Pt2SSe2Te (Cm)

The starting structure is that of PtSe2 (P-3m1), with 1/4 of the Se replaced by Te and 1/4 of the Se replaced by S in one ordered arrangement.

We optimised the atoms and lattice with plane-wave PBEsol, keeping the symmetry.

Computing times, on virtual CPUs of a shared Intel Xeon (Granite Rapids) server
Method | k-points | One run
PBEsol | 10×7×10 | 2.7 min on 2 CPUs
r2SCAN | 10×7×10 | 4.5 min on 1 CPU
One run is the wall time to compute the 6-atom cell from scratch, at fixed geometry with those k-points, plus any analysis of its bands, orbitals and charges, which differs between methods.

The density of states is a broadened average over interpolated bands, and can be 20% or more from the value at the Fermi level itself. The formation energy's elemental references include the S8 molecule.

data_Pt2SSe2Te
_symmetry_space_group_name_H-M 'Cm'
_symmetry_Int_Tables_number 8
_cell_length_a 11.844
_cell_length_b 3.78
_cell_length_c 6.544
_cell_angle_alpha 90
_cell_angle_beta 122.55
_cell_angle_gamma 90
loop_
_atom_site_label
_atom_site_fract_x
_atom_site_fract_y
_atom_site_fract_z
S1 0.8864 0 0.2195
Se1 0.1168 0 0.7823
Se2 0.3624 0 0.7016
Te1 0.6438 0 0.3057
Pt1 0.9954 0 0.9963
Pt2 0.4952 0 0.4945

Formation energy (eV/atom): PBEsol gives −0.388
Volume per atom (Å³): PBEsol gives 20.58
Density of states at E_F (states/eV per atom): PBEsol gives 0.26

It has no band gap in PBEsol, and the states at the Fermi level are mainly Se p and Pt d. The machine-learned potential SevenNet-0 has no result, as it relaxes the parent to another structure.